Computed properties of RuPd4CoSi3 (Amm2)

This crystal was derived from RuPd4NiSi3 (Amm2; itself made from Pd2Si by substitution) by replacing Ni by Co.

The geometry is from PBEsol (420 eV cutoff) under symmetry constraints. Values from the hybrid HSE06, the machine-learned potential MACE-MPA-0 and r2SCAN follow a separate relaxation.

Computing times, on virtual CPUs of a shared AMD EPYC server
Method | k-points | One run
PBEsol | 8×6×6 | 78 s on 1 CPU
r2SCAN | 8×6×6 | 65 s on 1 CPU
HSE06 | 8×6×6 | 1.8 min on 6 CPUs
HISS | 8×6×6 | 2.2 min on 6 CPUs
MACE-MPA-0 | n/a | under 1 s on 1 CPU
One run is the wall time to compute the 9-atom cell from scratch, at fixed geometry with those k-points, plus any analysis of its bands, orbitals and charges, which differs between methods.

The properties listed below are for a state with no moment on Co. HSE06 tends to make a metal's bands too wide and its moments too large, so a GGA is often nearer to measurement. The density of states is a broadened average over interpolated bands, and can be 20% or more from the value at the Fermi level itself.

The crystal is orthorhombic, Amm2 (No. 38), with a = 3.679 Å, b = 10.673 Å, c = 6.090 Å. Its sites are Si 4d (0, 0.1537, 0.492), 2b (1/2, 0, 0.001); Co 2a (0, 0, 0.247); Ru 2b (1/2, 0, 0.581); Pd 4d (0, 0.3666, 0.373), 4e (1/2, 0.1911, 0.220).

At 0 K, PBEsol finds no imaginary vibration at the zone centre, though r2SCAN finds almost no stiffness against one strain.

Formation energy (eV/atom): PBEsol gives −0.577, HSE06 gives −0.567, MACE-MPA-0 gives −0.546, r2SCAN gives −0.486
Volume per atom (Å³): PBEsol gives 13.28, HSE06 gives 13.33, MACE-MPA-0 gives 13.66, r2SCAN gives 13.50
Bulk modulus (GPa): PBEsol gives 208, MACE-MPA-0 gives 194
Density of states at E_F (states/eV per atom): PBEsol gives 0.72, HSE06 gives 0.39, r2SCAN gives 0.68
Shear modulus (GPa): PBEsol gives 41, MACE-MPA-0 gives 55
Debye temperature from elasticity (K): PBEsol gives 300, MACE-MPA-0 gives 346
Highest phonon at Γ (cm⁻¹): PBEsol gives 408, MACE-MPA-0 gives 375, r2SCAN gives 406

It has no band gap in PBEsol. It has none in HSE06 or HISS either.